Relaxed structures: TiVO4

In TiVO4, every V atom was replaced by Nb, Mo or Ta. Each began in the structure of TiVO4, and the atoms and the lattice relaxed within its symmetry.

TiVO4 (Pmn21), spin-polarized, relaxed in PBE (GPAW):
{"group": "Pmn2_1", "cell": {"a": 2.912, "b": 9.289, "c": 4.633}, "sites": [["O", "2a", 0, 0.0288, 0.6987], ["O", "2a", 0, 0.2257, 0.3056], ["O", "2a", 0, 0.526, 0.7068], ["O", "2a", 0, 0.7191, 0.3112], ["Ti", "2a", 0, 0.875, 0.988], ["V", "2a", 0, 0.3795, 0.9897]]}

TiVO4 (Pmn21), spin-polarized, relaxed in vdW-DF (SIESTA):
{"group": "Pmn2_1", "cell": {"a": 2.943, "b": 9.347, "c": 4.662}, "sites": [["O", "2a", 0, 0.0288, 0.6996], ["O", "2a", 0, 0.2252, 0.3077], ["O", "2a", 0, 0.5263, 0.7084], ["O", "2a", 0, 0.7183, 0.3134], ["Ti", "2a", 0, 0.8754, 0.9848], ["V", "2a", 0, 0.3802, 0.9861]]}

TiNbO4 (Pmn21), unstable to distortion according to a learned potential, relaxed in vdW-DF (SIESTA):
{"group": "Pmn2_1", "cell": {"a": 3.017, "b": 9.629, "c": 4.816}, "sites": [["Nb", "2a", 0, 0.3667, 0.0082], ["O", "2a", 0, 0.0256, 0.6835], ["O", "2a", 0, 0.2196, 0.3025], ["O", "2a", 0, 0.524, 0.7126], ["O", "2a", 0, 0.7312, 0.2923], ["Ti", "2a", 0, 0.883, 0.0009]]}

TiTaO4 (Pmn21), spin-polarized, relaxed in PBE (GPAW):
{"group": "Pmn2_1", "cell": {"a": 3.013, "b": 9.578, "c": 4.772}, "sites": [["O", "2a", 0, 0.0273, 0.6903], ["O", "2a", 0, 0.2222, 0.2986], ["O", "2a", 0, 0.5245, 0.7076], ["O", "2a", 0, 0.7262, 0.2952], ["Ta", "2a", 0, 0.3653, 0.0106], ["Ti", "2a", 0, 0.8862, 0.9977]]}

TiTaO4 (Pmn21), spin-polarized, relaxed in vdW-DF (SIESTA):
{"group": "Pmn2_1", "cell": {"a": 3.063, "b": 9.629, "c": 4.786}, "sites": [["O", "2a", 0, 0.0291, 0.6915], ["O", "2a", 0, 0.223, 0.2966], ["O", "2a", 0, 0.5252, 0.7024], ["O", "2a", 0, 0.7227, 0.2976], ["Ta", "2a", 0, 0.365, 0.0119], ["Ti", "2a", 0, 0.8869, 0.0001]]}

TiTaO4 (Pmn21), held on the lattice of TiVO4, spin-polarized, relaxed in PBE (GPAW):
{"group": "Pmn2_1", "cell": {"a": 2.912, "b": 9.289, "c": 4.633}, "sites": [["O", "2a", 0, 0.0341, 0.7122], ["O", "2a", 0, 0.2114, 0.2843], ["O", "2a", 0, 0.5323, 0.731], ["O", "2a", 0, 0.7213, 0.2673], ["Ta", "2a", 0, 0.3649, 0.006], ["Ti", "2a", 0, 0.8857, 0.9991]]}

TiTaO4 (Pmn21), held on the lattice of TiVO4, spin-polarized, relaxed in vdW-DF (SIESTA):
{"group": "Pmn2_1", "cell": {"a": 2.944, "b": 9.348, "c": 4.662}, "sites": [["O", "2a", 0, 0.0333, 0.7096], ["O", "2a", 0, 0.2131, 0.285], ["O", "2a", 0, 0.5312, 0.727], ["O", "2a", 0, 0.7208, 0.2712], ["Ta", "2a", 0, 0.3649, 0.007], ["Ti", "2a", 0, 0.8857, 0.0002]]}
